Relaxed structures: MoPt2SiGe2

Films of MoPt2SiGe2 were cut with (010) or (110) faces. Each has the bulk's composition, and bare surfaces. Indices refer to the conventional cell of the ordered crystal (Pmc21). The in-plane lattice was held at the bulk's, and all atoms relaxed.

MoPt2SiGe2 (Pmc21), relaxed in PBEsol:
{"group": "Pmc2_1", "cell": {"a": 3.544, "b": 9.346, "c": 5.555}, "sites": [["Ge", "2a", 0, 0.3784, 0.8349], ["Ge", "2b", 0.5, 0.2738, 0.1867], ["Mo", "2a", 0, 0.1014, 0.9996], ["Pt", "2a", 0, 0.2045, 0.5032], ["Pt", "2b", 0.5, 0.4608, 0.5066], ["Si", "2b", 0.5, 0.0625, 0.6748]]}

The (010) surface of MoPt2SiGe2 (Pmc21), 9.3 Å film, relaxed in r2SCAN:
12
Lattice="5.5887 0 0 0 3.5461 0 0 0 21.1843" pbc="T T F"
Si 3.908 1.773 6.621
Mo 5.548 0 7.008
Pt 2.745 0 7.664
Ge 1.07 1.773 8.452
Ge 4.607 0 9.401
Pt 2.832 1.773 10.258
Pt 0.038 1.773 10.926
Ge 1.812 0 11.783
Ge 3.864 1.773 12.732
Pt 5.54 0 13.52
Mo 2.754 0 14.176
Si 1.114 1.773 14.564

The (010) surface of MoPt2SiGe2 (Pmc21), 9.3 Å film, relaxed in PBEsol:
12
Lattice="5.5543 0 0 0 3.5444 0 0 0 21.1843" pbc="T T F"
Si 3.879 1.772 6.663
Mo 5.517 0 7.032
Pt 2.721 0 7.7
Ge 1.05 1.772 8.465
Ge 4.589 0 9.42
Pt 2.827 1.772 10.238
Pt 0.05 1.772 10.946
Ge 1.811 0 11.765
Ge 3.827 1.772 12.719
Pt 5.498 0 13.484
Mo 2.739 0 14.153
Si 1.102 1.772 14.522

The (110) surface of MoPt2SiGe2 (Pmc21), 9.9 Å film, relaxed in r2SCAN:
36
Lattice="5.5887 0 0 0 10.06 0 0 0 22.525" pbc="T T F"
Si 4.226 0.871 6.517
Ge 1.723 4.453 6.878
Pt 5.446 2.915 7.335
Ge 1.033 8.313 7.303
Mo 2.655 2.224 7.783
Pt 0.029 5.968 7.917
Pt 2.784 6.631 7.884
Mo 0.101 0.392 8.412
Ge 3.817 4.364 8.548
Pt 2.856 9.583 8.49
Ge 4.628 7.982 9.06
Si 0.922 2.466 9.459
Si 3.766 1.322 9.846
Ge 1.853 5.856 10.043
Ge 1.094 9.498 10.542
Pt 5.587 4.348 10.591
Mo 2.807 3.458 10.905
Pt 2.833 7.873 11.21
Pt 0.038 7.24 11.315
Mo 0.013 1.595 11.62
Pt 2.793 0.705 11.934
Ge 3.889 5.614 11.983
Ge 4.648 9.256 12.482
Si 0.972 3.731 12.679
Si 3.717 2.586 13.066
Ge 1.833 7.131 13.465
Ge 1.023 0.688 13.977
Pt 0.062 5.529 14.035
Mo 2.895 4.66 14.113
Pt 5.578 8.482 14.641
Pt 2.823 9.144 14.608
Mo 5.45 2.829 14.742
Pt 2.651 2.138 15.19
Ge 3.827 6.799 15.222
Ge 4.518 0.599 15.647
Si 1.432 4.181 16.008

The (110) surface of MoPt2SiGe2 (Pmc21), 9.9 Å film, relaxed in PBEsol:
36
Lattice="5.5543 0 0 0 9.9953 0 0 0 22.525" pbc="T T F"
Si 4.187 0.821 6.515
Ge 1.724 4.409 6.906
Pt 5.404 2.87 7.323
Ge 1.014 8.242 7.297
Mo 2.64 2.183 7.782
Pt 2.786 6.579 7.879
Pt 0.039 5.917 7.954
Mo 0.089 0.37 8.412
Pt 2.828 9.499 8.492
Ge 3.803 4.31 8.575
Ge 4.606 7.923 9.103
Si 0.917 2.438 9.456
Si 3.743 1.305 9.844
Ge 1.843 5.811 10.034
Ge 1.081 9.441 10.533
Pt 5.537 4.313 10.587
Mo 2.781 3.428 10.905
Pt 2.842 7.839 11.172
Pt 0.065 7.177 11.353
Mo 0.003 1.592 11.62
Pt 2.76 0.708 11.938
Ge 3.858 5.575 11.992
Ge 4.62 9.204 12.491
Si 0.965 3.715 12.681
Si 3.695 2.582 13.069
Ge 1.829 7.093 13.422
Ge 1.026 0.71 13.949
Pt 0.051 5.517 14.033
Mo 2.866 4.65 14.113
Pt 0.009 8.437 14.646
Pt 2.816 9.098 14.571
Mo 5.417 2.838 14.743
Pt 2.627 2.15 15.202
Ge 3.791 6.773 15.228
Ge 4.501 0.611 15.619
Si 1.41 4.199 16.01
